Relaxed structures: Ag5Cu3

In Ag5Cu3, one Ag atom in 20 (site 2 of 3) was replaced by Mg or Pd. All runs used one cell of 32 atoms, in which the atoms and the lattice relaxed.

Ag5Cu3 (R-3m), relaxed in r2SCAN (our DFT code):
{"group": "R-3m", "cell": {"a": 2.816, "c": 53.294}, "sites": [["Ag", "3b", 0, 0, 0.5], ["Ag", "6c", 0, 0, 0.1212], ["Ag", "6c", 0, 0, 0.2577], ["Cu", "3a", 0, 0, 0], ["Cu", "6c", 0, 0, 0.3686]]}

Ag5Cu3 (R-3m), relaxed in PBEsol (our DFT code):
{"group": "R-3m", "cell": {"a": 2.788, "c": 52.822}, "sites": [["Ag", "3b", 0, 0, 0.5], ["Ag", "6c", 0, 0, 0.1214], ["Ag", "6c", 0, 0, 0.2572], ["Cu", "3a", 0, 0, 0], ["Cu", "6c", 0, 0, 0.369]]}

Ag5Cu3 (R-3m), relaxed in BEEF-vdW (VASP):
{"group": "R-3m", "cell": {"a": 2.887, "c": 54.548}, "sites": [["Ag", "3b", 0, 0, 0.5], ["Ag", "6c", 0, 0, 0.1213], ["Ag", "6c", 0, 0, 0.2574], ["Cu", "3a", 0, 0, 0], ["Cu", "6c", 0, 0, 0.3688]]}

Mg substituting for Ag (site 2 of 3) in Ag5Cu3 (R-3m), 1 in 20, relaxed in r2SCAN (our DFT code):
{"group": "R3m", "cell": {"a": 5.631, "c": 53.342}, "sites": [["Ag", "3a", 0, 0, 0.1211], ["Ag", "3a", 0, 0, 0.2576], ["Ag", "3a", 0, 0, 0.5001], ["Ag", "3a", 0, 0, 0.7423], ["Ag", "9b", 0.0001, 0.5001, 0.5001], ["Ag", "9b", 0.1667, 0.3333, 0.4546], ["Ag", "9b", 0.1667, 0.3334, 0.2121], ["Ag", "9b", 0.1667, 0.3335, 0.0756], ["Ag", "9b", 0.1667, 0.3335, 0.5909], ["Cu", "3a", 0, 0, 0.3686], ["Cu", "3a", 0, 0, 0.6316], ["Cu", "3a", 0, 0, 0], ["Cu", "9b", 0.0003, 0.5001, 0.6314], ["Cu", "9b", 0.0011, 0.5006, 0], ["Cu", "9b", 0.1667, 0.3334, 0.7019], ["Mg", "3a", 0, 0, 0.8787]]}

Mg substituting for Ag (site 2 of 3) in Ag5Cu3 (R-3m), 1 in 20, relaxed in PBEsol (our DFT code):
{"group": "R3m", "cell": {"a": 5.579, "c": 52.867}, "sites": [["Ag", "3a", 0, 0, 0.2572], ["Ag", "3a", 0, 0, 0.5], ["Ag", "3a", 0, 0, 0.7429], ["Ag", "3a", 0, 0, 0.8788], ["Ag", "9b", 0, 0.5, 0.8786], ["Ag", "9b", 0, 0.5, 0.1215], ["Ag", "9b", 0.0001, 0.5001, 0.5], ["Ag", "9b", 0.0002, 0.5001, 0.2572], ["Ag", "9b", 0.1667, 0.3334, 0.0761], ["Cu", "3a", 0, 0, 0.3687], ["Cu", "3a", 0, 0, 0.6309], ["Cu", "3a", 0, 0, 0], ["Cu", "9b", 0, 0.5, 0.369], ["Cu", "9b", 0.0001, 0.5, 0.631], ["Cu", "9b", 0.1672, 0.3344, 0.3333], ["Mg", "3a", 0, 0, 0.1215]]}

Mg substituting for Ag (site 2 of 3) in Ag5Cu3 (R-3m), 1 in 20, relaxed in BEEF-vdW (VASP):
{"group": "R3m", "cell": {"a": 5.77, "c": 54.612}, "sites": [["Ag", "3a", 0, 0, 0.2574], ["Ag", "3a", 0, 0, 0.4999], ["Ag", "3a", 0, 0, 0.7426], ["Ag", "3a", 0, 0, 0.8787], ["Ag", "9b", 0, 0.5, 0.1213], ["Ag", "9b", 0, 0.5, 0.8786], ["Ag", "9b", 0.0001, 0.5001, 0.2574], ["Ag", "9b", 0.0004, 0.5002, 0.7428], ["Ag", "9b", 0.1668, 0.3337, 0.8332], ["Cu", "3a", 0, 0, 0.3687], ["Cu", "3a", 0, 0, 0.6312], ["Cu", "3a", 0, 0, 0], ["Cu", "9b", 0.1667, 0.3334, 0.9645], ["Cu", "9b", 0.167, 0.334, 0.3333], ["Cu", "9b", 0.167, 0.334, 0.7021], ["Mg", "3a", 0, 0, 0.1215]]}

Pd substituting for Ag (site 2 of 3) in Ag5Cu3 (R-3m), 1 in 20, relaxed in r2SCAN (our DFT code):
{"group": "R3m", "cell": {"a": 5.614, "c": 53.31}, "sites": [["Ag", "3a", 0, 0, 0.1216], ["Ag", "3a", 0, 0, 0.2579], ["Ag", "3a", 0, 0, 0.5], ["Ag", "3a", 0, 0, 0.7424], ["Ag", "9b", 0, 0.5, 0.8789], ["Ag", "9b", 0.0002, 0.5001, 0.7423], ["Ag", "9b", 0.0012, 0.5006, 0.5005], ["Ag", "9b", 0.1667, 0.3334, 0.4545], ["Ag", "9b", 0.1673, 0.3345, 0.5906], ["Cu", "3a", 0, 0, 0], ["Cu", "3a", 0, 0, 0.3685], ["Cu", "3a", 0, 0, 0.631], ["Cu", "9b", 0.001, 0.5005, 0.3686], ["Cu", "9b", 0.0018, 0.5009, 0.6313], ["Cu", "9b", 0.1669, 0.3339, 0.3332], ["Pd", "3a", 0, 0, 0.8788]]}

Pd substituting for Ag (site 2 of 3) in Ag5Cu3 (R-3m), 1 in 20, relaxed in PBEsol (our DFT code):
{"group": "R3m", "cell": {"a": 5.561, "c": 52.831}, "sites": [["Ag", "3a", 0, 0, 0.2571], ["Ag", "3a", 0, 0, 0.5], ["Ag", "3a", 0, 0, 0.7427], ["Ag", "3a", 0, 0, 0.8782], ["Ag", "9b", 0, 0.5, 0.8785], ["Ag", "9b", 0.0011, 0.5005, 0.7432], ["Ag", "9b", 0.1667, 0.3334, 0.4547], ["Ag", "9b", 0.1667, 0.3335, 0.5905], ["Ag", "9b", 0.1672, 0.3345, 0.8329], ["Cu", "3a", 0, 0, 0.3693], ["Cu", "3a", 0, 0, 0.631], ["Cu", "3a", 0, 0, 0], ["Cu", "9b", 0.0004, 0.5002, 0.0002], ["Cu", "9b", 0.167, 0.3341, 0.9643], ["Cu", "9b", 0.1673, 0.3346, 0.7025], ["Pd", "3a", 0, 0, 0.1214]]}

Pd substituting for Ag (site 2 of 3) in Ag5Cu3 (R-3m), 1 in 20, relaxed in BEEF-vdW (VASP):
{"group": "R3m", "cell": {"a": 5.754, "c": 54.527}, "sites": [["Ag", "3a", 0, 0, 0.1217], ["Ag", "3a", 0, 0, 0.2576], ["Ag", "3a", 0, 0, 0.5], ["Ag", "3a", 0, 0, 0.7427], ["Ag", "9b", 0, 0.5, 0.8787], ["Ag", "9b", 0.0002, 0.5001, 0.7426], ["Ag", "9b", 0.0014, 0.5007, 0.5005], ["Ag", "9b", 0.1667, 0.3334, 0.4547], ["Ag", "9b", 0.1673, 0.3347, 0.5902], ["Cu", "3a", 0, 0, 0], ["Cu", "3a", 0, 0, 0.3687], ["Cu", "3a", 0, 0, 0.6308], ["Cu", "9b", 0.001, 0.5005, 0.3688], ["Cu", "9b", 0.002, 0.501, 0.6311], ["Cu", "9b", 0.1668, 0.3337, 0.3332], ["Pd", "3a", 0, 0, 0.8787]]}
